Relaxed structures: Np4O4IBr3

In Np4O4IBr3, every Np atom was replaced by Y, La or Nd. Each began in the structure of Np4O4IBr3, and the atoms and the lattice relaxed within its symmetry.

Y4O4IBr3 (I4mm), held on the lattice of Np4O4IBr3, relaxed in rev-vdW-DF2 (VASP):
{"group": "I4mm", "cell": {"a": 5.56, "c": 16.549}, "sites": [["Br", "2a", 0, 0, 0.4128], ["Br", "4b", 0, 0.5, 0.086], ["I", "2a", 0, 0, 0.9266], ["O", "8c", 0.2495, 0.2495, 0.7487], ["Y", "2a", 0, 0, 0.183], ["Y", "2a", 0, 0, 0.6824], ["Y", "4b", 0, 0.5, 0.3142]]}
